Relaxed structures: TaRh3

In TaRh3, one Ta atom in 8 was replaced by Na, Pb or Bi. All runs used one cell of 32 atoms, in which the atoms and the lattice relaxed.

TaRh3 (Pm-3m), relaxed in r2SCAN+rVV10:
{"group": "Pm-3m", "cell": {"a": 3.852}, "sites": [["Rh", "3c", 0, 0.5, 0.5], ["Ta", "1a", 0, 0, 0]]}

TaRh3 (Pm-3m), relaxed in HSE12:
{"group": "Pm-3m", "cell": {"a": 3.842}, "sites": [["Rh", "3c", 0, 0.5, 0.5], ["Ta", "1a", 0, 0, 0]]}

Na substituting for Ta in TaRh3 (Pm-3m), 1 in 8, relaxed in r2SCAN:
{"group": "Pm-3m", "cell": {"a": 7.733}, "sites": [["Na", "1a", 0, 0, 0], ["Rh", "12i", 0, 0.2545, 0.2545], ["Rh", "12j", 0.2509, 0.2509, 0.5], ["Ta", "1b", 0.5, 0.5, 0.5], ["Ta", "3c", 0, 0.5, 0.5], ["Ta", "3d", 0, 0, 0.5]]}

Na substituting for Ta in TaRh3 (Pm-3m), 1 in 8, relaxed in PBEsol:
{"group": "Pm-3m", "cell": {"a": 7.697}, "sites": [["Na", "1a", 0, 0, 0], ["Rh", "12i", 0, 0.2542, 0.2542], ["Rh", "12j", 0.2508, 0.2508, 0.5], ["Ta", "1b", 0.5, 0.5, 0.5], ["Ta", "3c", 0, 0.5, 0.5], ["Ta", "3d", 0, 0, 0.5]]}

Na substituting for Ta in TaRh3 (Pm-3m), 1 in 8, relaxed in r2SCAN+rVV10:
{"group": "Pm-3m", "cell": {"a": 7.708}, "sites": [["Na", "1a", 0, 0, 0], ["Rh", "12i", 0, 0.2541, 0.2541], ["Rh", "12j", 0.2509, 0.2509, 0.5], ["Ta", "1b", 0.5, 0.5, 0.5], ["Ta", "3c", 0, 0.5, 0.5], ["Ta", "3d", 0, 0, 0.5]]}

Na substituting for Ta in TaRh3 (Pm-3m), 1 in 8, relaxed in HSE06:
{"group": "Pm-3m", "cell": {"a": 7.702}, "sites": [["Na", "1a", 0, 0, 0], ["Rh", "12i", 0, 0.2546, 0.2546], ["Rh", "12j", 0.2509, 0.2509, 0.5], ["Ta", "1b", 0.5, 0.5, 0.5], ["Ta", "3c", 0, 0.5, 0.5], ["Ta", "3d", 0, 0, 0.5]]}

Na substituting for Ta in TaRh3 (Pm-3m), 1 in 8, relaxed in HSE12:
{"group": "Pm-3m", "cell": {"a": 7.689}, "sites": [["Na", "1a", 0, 0, 0], ["Rh", "12i", 0, 0.2544, 0.2544], ["Rh", "12j", 0.2509, 0.2509, 0.5], ["Ta", "1b", 0.5, 0.5, 0.5], ["Ta", "3c", 0, 0.5, 0.5], ["Ta", "3d", 0, 0, 0.5]]}

Pb substituting for Ta in TaRh3 (Pm-3m), 1 in 8, relaxed in r2SCAN:
{"group": "Pm-3m", "cell": {"a": 7.758}, "sites": [["Pb", "1a", 0, 0, 0], ["Rh", "12i", 0, 0.2558, 0.2558], ["Rh", "12j", 0.2508, 0.2508, 0.5], ["Ta", "1b", 0.5, 0.5, 0.5], ["Ta", "3c", 0, 0.5, 0.5], ["Ta", "3d", 0, 0, 0.5]]}

Pb substituting for Ta in TaRh3 (Pm-3m), 1 in 8, relaxed in PBEsol:
{"group": "Pm-3m", "cell": {"a": 7.721}, "sites": [["Pb", "1a", 0, 0, 0], ["Rh", "12i", 0, 0.2555, 0.2555], ["Rh", "12j", 0.2507, 0.2507, 0.5], ["Ta", "1b", 0.5, 0.5, 0.5], ["Ta", "3c", 0, 0.5, 0.5], ["Ta", "3d", 0, 0, 0.5]]}

Pb substituting for Ta in TaRh3 (Pm-3m), 1 in 8, relaxed in r2SCAN+rVV10:
{"group": "Pm-3m", "cell": {"a": 7.733}, "sites": [["Pb", "1a", 0, 0, 0], ["Rh", "12i", 0, 0.2555, 0.2555], ["Rh", "12j", 0.2507, 0.2507, 0.5], ["Ta", "1b", 0.5, 0.5, 0.5], ["Ta", "3c", 0, 0.5, 0.5], ["Ta", "3d", 0, 0, 0.5]]}

Pb substituting for Ta in TaRh3 (Pm-3m), 1 in 8, relaxed in HSE06:
{"group": "Pm-3m", "cell": {"a": 7.724}, "sites": [["Pb", "1a", 0, 0, 0], ["Rh", "12i", 0, 0.2555, 0.2555], ["Rh", "12j", 0.2506, 0.2506, 0.5], ["Ta", "1b", 0.5, 0.5, 0.5], ["Ta", "3c", 0, 0.5, 0.5], ["Ta", "3d", 0, 0, 0.5]]}

Pb substituting for Ta in TaRh3 (Pm-3m), 1 in 8, relaxed in HSE12:
{"group": "Pm-3m", "cell": {"a": 7.712}, "sites": [["Pb", "1a", 0, 0, 0], ["Rh", "12i", 0, 0.2554, 0.2554], ["Rh", "12j", 0.2505, 0.2505, 0.5], ["Ta", "1b", 0.5, 0.5, 0.5], ["Ta", "3c", 0, 0.5, 0.5], ["Ta", "3d", 0, 0, 0.5]]}

Bi substituting for Ta in TaRh3 (Pm-3m), 1 in 8, relaxed in r2SCAN:
{"group": "Pm-3m", "cell": {"a": 7.762}, "sites": [["Bi", "1a", 0, 0, 0], ["Rh", "12i", 0, 0.256, 0.256], ["Rh", "12j", 0.2506, 0.2506, 0.5], ["Ta", "1b", 0.5, 0.5, 0.5], ["Ta", "3c", 0, 0.5, 0.5], ["Ta", "3d", 0, 0, 0.5]]}

Bi substituting for Ta in TaRh3 (Pm-3m), 1 in 8, relaxed in PBEsol:
{"group": "Pm-3m", "cell": {"a": 7.725}, "sites": [["Bi", "1a", 0, 0, 0], ["Rh", "12i", 0, 0.2558, 0.2558], ["Rh", "12j", 0.2506, 0.2506, 0.5], ["Ta", "1b", 0.5, 0.5, 0.5], ["Ta", "3c", 0, 0.5, 0.5], ["Ta", "3d", 0, 0, 0.5]]}

Bi substituting for Ta in TaRh3 (Pm-3m), 1 in 8, relaxed in r2SCAN+rVV10:
{"group": "Pm-3m", "cell": {"a": 7.737}, "sites": [["Bi", "1a", 0, 0, 0], ["Rh", "12i", 0, 0.2558, 0.2558], ["Rh", "12j", 0.2506, 0.2506, 0.5], ["Ta", "1b", 0.5, 0.5, 0.5], ["Ta", "3c", 0, 0.5, 0.5], ["Ta", "3d", 0, 0, 0.5]]}

Bi substituting for Ta in TaRh3 (Pm-3m), 1 in 8, relaxed in HSE06:
{"group": "Pm-3m", "cell": {"a": 7.727}, "sites": [["Bi", "1a", 0, 0, 0], ["Rh", "12i", 0, 0.2557, 0.2557], ["Rh", "12j", 0.2504, 0.2504, 0.5], ["Ta", "1b", 0.5, 0.5, 0.5], ["Ta", "3c", 0, 0.5, 0.5], ["Ta", "3d", 0, 0, 0.5]]}

Bi substituting for Ta in TaRh3 (Pm-3m), 1 in 8, relaxed in HSE12:
{"group": "Pm-3m", "cell": {"a": 7.715}, "sites": [["Bi", "1a", 0, 0, 0], ["Rh", "12i", 0, 0.2555, 0.2555], ["Rh", "12j", 0.2503, 0.2503, 0.5], ["Ta", "1b", 0.5, 0.5, 0.5], ["Ta", "3c", 0, 0.5, 0.5], ["Ta", "3d", 0, 0, 0.5]]}
